Relaxed structures: Ba2CaF6

In Ba2CaF6, one Ba atom in 8 was replaced by Sr or Cs. All runs used one cell of 36 atoms, in which the atoms and the lattice relaxed.

Ba2CaF6 (Immm), relaxed in r2SCAN+D3(BJ)-ATM:
{"group": "Immm", "cell": {"a": 4.204, "b": 5.981, "c": 12.467}, "sites": [["Ba", "4i", 0, 0, 0.3367], ["Ca", "2a", 0, 0, 0], ["F", "4h", 0, 0.2783, 0.5], ["F", "8l", 0, 0.2344, 0.1537]]}

Sr substituting for Ba in Ba2CaF6 (Immm), 1 in 8, relaxed in r2SCAN:
{"group": "Fmm2", "cell": {"a": 8.388, "b": 11.91, "c": 24.88}, "sites": [["Ba", "4a", 0, 0, 0.082], ["Ba", "4a", 0, 0, 0.4198], ["Ba", "4a", 0, 0, 0.9187], ["Ba", "8b", 0.25, 0.25, 0.167], ["Ba", "8b", 0.25, 0.25, 0.3316], ["Ca", "4a", 0, 0, 0.2499], ["Ca", "4a", 0, 0, 0.748], ["Ca", "8b", 0.25, 0.25, 0.0015], ["F", "8c", 0, 0.1142, 0.6684], ["F", "8c", 0, 0.1167, 0.8269], ["F", "8c", 0, 0.117, 0.3266], ["F", "8c", 0, 0.1174, 0.1731], ["F", "8c", 0, 0.1332, 0.503], ["F", "8c", 0, 0.1421, 0.0013], ["F", "16e", 0.2417, 0.1279, 0.5772], ["F", "16e", 0.2475, 0.1113, 0.7492], ["F", "16e", 0.2498, 0.1333, 0.924], ["Sr", "4a", 0, 0, 0.5812]]}

Sr substituting for Ba in Ba2CaF6 (Immm), 1 in 8, relaxed in PBEsol:
{"group": "Fmm2", "cell": {"a": 8.337, "b": 11.814, "c": 24.719}, "sites": [["Ba", "4a", 0, 0, 0.082], ["Ba", "4a", 0, 0, 0.4198], ["Ba", "4a", 0, 0, 0.9186], ["Ba", "8b", 0.25, 0.25, 0.167], ["Ba", "8b", 0.25, 0.25, 0.3316], ["Ca", "4a", 0, 0, 0.2499], ["Ca", "4a", 0, 0, 0.7481], ["Ca", "8b", 0.25, 0.25, 0.0014], ["F", "8c", 0, 0.1148, 0.6684], ["F", "8c", 0, 0.1172, 0.8272], ["F", "8c", 0, 0.1174, 0.3269], ["F", "8c", 0, 0.1178, 0.1728], ["F", "8c", 0, 0.1328, 0.5029], ["F", "8c", 0, 0.1412, 0.0012], ["F", "16e", 0.2422, 0.1278, 0.5774], ["F", "16e", 0.2476, 0.112, 0.7493], ["F", "16e", 0.2498, 0.1328, 0.9237], ["Sr", "4a", 0, 0, 0.5812]]}

Sr substituting for Ba in Ba2CaF6 (Immm), 1 in 8, relaxed in r2SCAN+D3(BJ)-ATM:
{"group": "Fmm2", "cell": {"a": 8.362, "b": 11.884, "c": 24.815}, "sites": [["Ba", "4a", 0, 0, 0.082], ["Ba", "4a", 0, 0, 0.4198], ["Ba", "4a", 0, 0, 0.9187], ["Ba", "8b", 0.25, 0.25, 0.167], ["Ba", "8b", 0.25, 0.25, 0.3316], ["Ca", "4a", 0, 0, 0.2499], ["Ca", "4a", 0, 0, 0.748], ["Ca", "8b", 0.25, 0.25, 0.0015], ["F", "8c", 0, 0.1141, 0.6684], ["F", "8c", 0, 0.1166, 0.8268], ["F", "8c", 0, 0.1169, 0.3267], ["F", "8c", 0, 0.1174, 0.1731], ["F", "8c", 0, 0.1334, 0.503], ["F", "8c", 0, 0.1422, 0.0013], ["F", "16e", 0.2417, 0.1279, 0.5772], ["F", "16e", 0.2476, 0.1112, 0.7492], ["F", "16e", 0.2498, 0.1334, 0.924], ["Sr", "4a", 0, 0, 0.5812]]}

Cs substituting for Ba in Ba2CaF6 (Immm), 1 in 8, spin-polarized, relaxed in r2SCAN:
{"group": "Fmm2", "cell": {"a": 8.529, "b": 12.05, "c": 25.027}, "sites": [["Ba", "4a", 0, 0, 0.0809], ["Ba", "4a", 0, 0, 0.4176], ["Ba", "4a", 0, 0, 0.5845], ["Ba", "8b", 0.25, 0.25, 0.1685], ["Ba", "8b", 0.25, 0.25, 0.3317], ["Ca", "4a", 0, 0, 0.2497], ["Ca", "4a", 0, 0, 0.7491], ["Ca", "8b", 0.25, 0.25, 0.0011], ["Cs", "4a", 0, 0, 0.9171], ["F", "8c", 0, 0.1166, 0.3268], ["F", "8c", 0, 0.1175, 0.1705], ["F", "8c", 0, 0.1185, 0.6738], ["F", "8c", 0, 0.1247, 0.8187], ["F", "8c", 0, 0.1366, 0.5033], ["F", "8c", 0, 0.1568, 0.0039], ["F", "16e", 0.2318, 0.1399, 0.4251], ["F", "16e", 0.243, 0.1108, 0.2488], ["F", "16e", 0.2499, 0.1309, 0.5773]]}

Cs substituting for Ba in Ba2CaF6 (Immm), 1 in 8, spin-polarized, relaxed in PBEsol:
{"group": "Fmm2", "cell": {"a": 8.444, "b": 11.956, "c": 24.92}, "sites": [["Ba", "4a", 0, 0, 0.0821], ["Ba", "4a", 0, 0, 0.419], ["Ba", "4a", 0, 0, 0.9161], ["Ba", "8b", 0.25, 0.25, 0.1687], ["Ba", "8b", 0.25, 0.25, 0.3315], ["Ca", "4a", 0, 0, 0.2505], ["Ca", "4a", 0, 0, 0.751], ["Ca", "8b", 0.25, 0.25, 0.4986], ["Cs", "4a", 0, 0, 0.5826], ["F", "8c", 0, 0.1168, 0.1728], ["F", "8c", 0, 0.1177, 0.3293], ["F", "8c", 0, 0.1185, 0.8265], ["F", "8c", 0, 0.1243, 0.6808], ["F", "8c", 0, 0.134, 0.9974], ["F", "8c", 0, 0.1535, 0.4959], ["F", "16e", 0.2337, 0.1397, 0.0756], ["F", "16e", 0.2431, 0.1116, 0.2511], ["F", "16e", 0.2494, 0.1311, 0.9221]]}

Cs substituting for Ba in Ba2CaF6 (Immm), 1 in 8, spin-polarized, relaxed in r2SCAN+D3(BJ)-ATM:
{"group": "Fmm2", "cell": {"a": 8.504, "b": 12.026, "c": 24.952}, "sites": [["Ba", "4a", 0, 0, 0.0808], ["Ba", "4a", 0, 0, 0.4177], ["Ba", "4a", 0, 0, 0.5844], ["Ba", "8b", 0.25, 0.25, 0.1686], ["Ba", "8b", 0.25, 0.25, 0.3318], ["Ca", "4a", 0, 0, 0.2494], ["Ca", "4a", 0, 0, 0.7491], ["Ca", "8b", 0.25, 0.25, 0.001], ["Cs", "4a", 0, 0, 0.9171], ["F", "8c", 0, 0.1167, 0.3268], ["F", "8c", 0, 0.1173, 0.1706], ["F", "8c", 0, 0.1184, 0.6738], ["F", "8c", 0, 0.1244, 0.8188], ["F", "8c", 0, 0.1368, 0.5033], ["F", "8c", 0, 0.1563, 0.0037], ["F", "16e", 0.2322, 0.1398, 0.4251], ["F", "16e", 0.2432, 0.1106, 0.2488], ["F", "16e", 0.25, 0.1309, 0.5773]]}
